Relaxed structures: Cd5SSe2Te2

Biaxial strain was applied to Cd5SSe2Te2 in the (0001) plane. Positive strain is tensile. Indices refer to the conventional cell of the ordered crystal (R3m). The atoms and the rest of the lattice relaxed, so that the only stress is the imposed one.

Cd5SSe2Te2 (R3m), -1.5% biaxial strain in the (0001) plane, relaxed in PBE (VASP):
{"group": "R3m", "cell": {"a": 4.399, "c": 55.419}, "sites": [["Cd", "3a", 0, 0, 0.0032], ["Cd", "3a", 0, 0, 0.1997], ["Cd", "3a", 0, 0, 0.3959], ["Cd", "3a", 0, 0, 0.5972], ["Cd", "3a", 0, 0, 0.8018], ["S", "3a", 0, 0, 0.3498], ["Se", "3a", 0, 0, 0.1513], ["Se", "3a", 0, 0, 0.5491], ["Te", "3a", 0, 0, 0.7504], ["Te", "3a", 0, 0, 0.9516]]}

Cd5SSe2Te2 (R3m), -3% biaxial strain in the (0001) plane, relaxed in PBE (VASP):
{"group": "R3m", "cell": {"a": 4.332, "c": 56.104}, "sites": [["Cd", "3a", 0, 0, 0.0028], ["Cd", "3a", 0, 0, 0.1994], ["Cd", "3a", 0, 0, 0.3956], ["Cd", "3a", 0, 0, 0.5969], ["Cd", "3a", 0, 0, 0.8014], ["S", "3a", 0, 0, 0.3501], ["Se", "3a", 0, 0, 0.1516], ["Se", "3a", 0, 0, 0.5495], ["Te", "3a", 0, 0, 0.7507], ["Te", "3a", 0, 0, 0.952]]}

Cd5SSe2Te2 (R3m), -4.5% biaxial strain in the (0001) plane, relaxed in PBE (VASP):
{"group": "R3m", "cell": {"a": 4.265, "c": 56.83}, "sites": [["Cd", "3a", 0, 0, 0.0025], ["Cd", "3a", 0, 0, 0.199], ["Cd", "3a", 0, 0, 0.3952], ["Cd", "3a", 0, 0, 0.5965], ["Cd", "3a", 0, 0, 0.801], ["S", "3a", 0, 0, 0.3504], ["Se", "3a", 0, 0, 0.152], ["Se", "3a", 0, 0, 0.5499], ["Te", "3a", 0, 0, 0.7511], ["Te", "3a", 0, 0, 0.9524]]}

Cd5SSe2Te2 (R3m), -4.5% biaxial strain in the (0001) plane, other dimensions held, relaxed in PBE (VASP):
{"group": "R3m", "cell": {"a": 4.265, "c": 54.748}, "sites": [["Cd", "3a", 0, 0, 0.0031], ["Cd", "3a", 0, 0, 0.1994], ["Cd", "3a", 0, 0, 0.3954], ["Cd", "3a", 0, 0, 0.5969], ["Cd", "3a", 0, 0, 0.8015], ["S", "3a", 0, 0, 0.3498], ["Se", "3a", 0, 0, 0.1516], ["Se", "3a", 0, 0, 0.5493], ["Te", "3a", 0, 0, 0.7508], ["Te", "3a", 0, 0, 0.9522]]}
